Crystal record: WMoGe2Si2 (P4/mmm)

The starting structure is that of WMoSi4 (P4/mmm), with half of the Si replaced by Ge in one ordered arrangement.

Method
Structure relaxed by PBEsol in the program VASP. Relaxed separately: the machine-learned potential MACE-MPA-0.

Computing times, on virtual CPUs of a shared server
Method | k-points | One run
PBEsol (VASP) | 12×12×5 | not given
r2SCAN (GPAW) | 12×12×5 | 6.5 min on 2 CPUs
MACE-MPA-0 | n/a | under 1 s on 1 CPU
One run is the wall time to compute the 6-atom cell from scratch, at fixed geometry with those k-points, plus any analysis of its bands, orbitals and charges, which differs between methods.

The plasma energy is the unscreened one, from the bands' slopes on the Fermi surface, which was sampled on a fine grid of its own, and not on the k-mesh. It is not the plasmon's energy, which is shifted by transitions between bands. Among metals that have been measured, Drude fits to optical data mostly come within 10% of such values for simple and noble metals. They are up to about 40% lower for transition metals and their compounds, and lower still for strongly correlated ones. The mean over directions is a root mean square. Spin-orbit coupling can matter with W: in tests on metals with 5d elements, it lowered the plasma energy by 5% typically and 17% at most. The product ρλ of resistivity and mean free path follows from the Fermi surface alone, which was sampled on a fine grid of its own, and not on the k-mesh. It assumes one mean free path λ for all electrons, and gives neither ρ nor λ by itself. The smaller it is, the less resistivity a thin film's or wire's surfaces add. As a guide to real films it is rough: among metals that have been measured, fits to resistivity against thickness match it for some, and are larger for most, at times tenfold. The mean over directions is a harmonic one. Spin-orbit coupling can matter with W: in tests on W and Pt, it raised ρλ by 10 to 25%.

Structure
The crystal is tetragonal (P4/mmm). Its primitive cell in fractional coordinates:
a, b, c = 3.249, 3.249, 8.012 Å; α, β, γ = 90°, 90°, 90°
Si 0 0 0.6606
Si 0 0 0.3394
Ge 0.5 0.5 0.1665
Ge 0.5 0.5 0.8335
Mo 0 0 0
W 0.5 0.5 0.5

Stability
At 0 K, PBEsol in the program GPAW finds no imaginary vibration at the zone centre.

Properties
Method | Formation energy (eV/atom) | Volume per atom (Å³) | Drude plasma energy (mean over directions), in eV | Resistivity times mean free path, ρλ (mean over directions), in 10⁻¹⁶ Ω m²
PBEsol | −0.314 | 14.10 | 2.60 | 46.3
MACE-MPA-0 | −0.196 | 14.54 | n/a | n/a

It has no band gap in PBEsol, and the states at the Fermi level are mainly Mo d and W d.